Crystal record: EuTa2Nb4O16 (Amm2)

The starting structure is that of SrNb6O16 (Amm2), with Sr replaced by Eu, and the Nb on one of its sites replaced by Ta.

Method
VASP relaxed the atoms and the lattice in PBE+U, with PBE PAW potentials (O, Nb_pv, Eu, Ta_pv), a 520 eV cutoff, Gaussian smearing of 0.05 eV, U = 6 eV on Eu f and 6×3×3 k-points along the computed cell's own vectors. The spins are collinear and spin–orbit coupling is left out, so no moment has an orbital part. An atom's moment is the part within a sphere round it, so the atoms' moments needn't add up to the cell's.

Computing times, on virtual CPUs of a shared server
Method | k-points | Work | Runs | Total CPU time
PBE+U (VASP) | 6×3×3 | 1 cell of 23 atoms, relaxed | 4 | 10 h
A total includes any relaxation, mostly from another method's geometry, and further runs for band edges, spin states, other properties or references, whose cells and meshes can differ.

The PBE+U formation energy is against the pure elements, each relaxed by the same method. It includes the fitted corrections of Wang et al. (2021) that the Materials Project uses: −0.687 eV for each O. In a test on known compounds, such values lay typically 0.05 eV per atom from measured enthalpies, and over 0.18 in one case of ten. It doesn't show whether the crystal is stable against other compounds.

Structure
The crystal is orthorhombic, Amm2 (No. 38), with a = 3.907 Å, b = 10.535 Å, c = 14.965 Å. These and the sites are of the conventional cell, and the computed one has 23 atoms.

Element | Site | Position | Spin moment in PBE+U (μB)
O | 2a | 0, 0, 0.4876 | −0.01
O | 2a | 0, 0, 0.1453 | 0.00
O | 4d | 0, 0.1495, 0.3156 | 0.00
O | 4d | 0, 0.1912, 0.0477 | 0.00
O | 4d | 0, 0.3716, 0.1851 | −0.01
O | 2b | 1/2, 0, 0.9977 | 0.00
O | 2b | 1/2, 0, 0.7756 | −0.01
O | 4e | 1/2, 0.1715, 0.4631 | 0.00
O | 4e | 1/2, 0.1863, 0.1881 | 0.00
O | 4d | 0, 0.3755, 0.3896 | 0.00
Nb | 4d | 0, 0.1817, 0.4384 | 0.01
Nb | 2a | 0, 0, 0.7922 | 0.02
Nb | 2a | 0, 0, 0.0066 | 0.00
Eu | 2b | 1/2, 0, 0.6014 | 6.69
Ta | 4d | 0, 0.1865, 0.1841 | 0.00

Results
Net spin moment of the 23-atom cell: PBE+U gives 7.00 μB
Formation energy: PBE+U gives −3.196 eV/atom
Volume: PBE+U gives 13.39 Å³ per atom

In PBE+U the state given has parallel spins, and a gap at the computed k-points. Its spins started with sizes of 0.6 μB on Nb and 7 μB on Eu. The crystal was relaxed from a start with parallel spins. No other order was tried, so the true one is left open. The relaxation kept the symmetry of the atoms and their starting spins. Any distortions of under 0.02 Å were then averaged out.